CsKCl2 (Cmcm)

This crystal was modelled from CsAgCl2 (Cmcm) by replacing Ag by K.

How was it computed?
VASP relaxed the cell in PBE, with PBE PAW potentials (Cl, K_sv, Cs_sv), a 500 eV cutoff, Gaussian smearing of 0.02 eV. That geometry also served for the hybrid HSE06 (VASP). A copy was also relaxed with the machine-learned potential PET-MAD-S 1.6.

Computing times, on virtual CPUs of a shared server
Method | k-points | One run
PBE (VASP) | 5×4×5 | 5.7 min on 1 CPU
HSE06 (VASP) | 3×2×3 | 7.2 min on 4 CPUs
PET-MAD-S 1.6 | n/a | under 1 s on 1 CPU
One run is the wall time to compute the 8-atom cell from scratch, at fixed geometry with those k-points, plus any analysis of its bands, orbitals and charges, which differs between methods.

Where are the atoms?
The crystal is orthorhombic (Cmcm). Its primitive cell in POSCAR format:
CsKCl2
1.0
4.4536 0 0
0 0 6.169
2.2268 -10.9486 0
Cl K Cs
4 2 2
Direct
0.1999 0.25 0.6003
0.8001 0.75 0.3997
0.938 0.25 0.124
0.062 0.75 0.876
0.7991 0.25 0.4017
0.2009 0.75 0.5983
0.5676 0.25 0.8649
0.4324 0.75 0.1351

Cs has 8 Cl at 3.61 to 3.81 Å; K has 5 Cl at 3.04 to 3.11 Å.

What is known of its stability?
At 0 K, PET-MAD-S 1.6 finds no imaginary vibration in a supercell of 64 atoms.

What does the calculation predict?
Band gap (eV): PBE gives 4.46, HSE06 gives 5.73
Formation energy (eV/atom): PBE gives −1.939, PET-MAD-S 1.6 gives −2.219
Volume per atom (Å³): PBE gives 37.60, PET-MAD-S 1.6 gives 35.87
Bulk modulus (GPa): PET-MAD-S 1.6 gives 16
Harmonic-mean electron mass (m_e): PBE gives 0.447

In PBE the gap is direct; the valence edge is mainly Cl p; the conduction edge is mainly Cl s, K s and Cs s.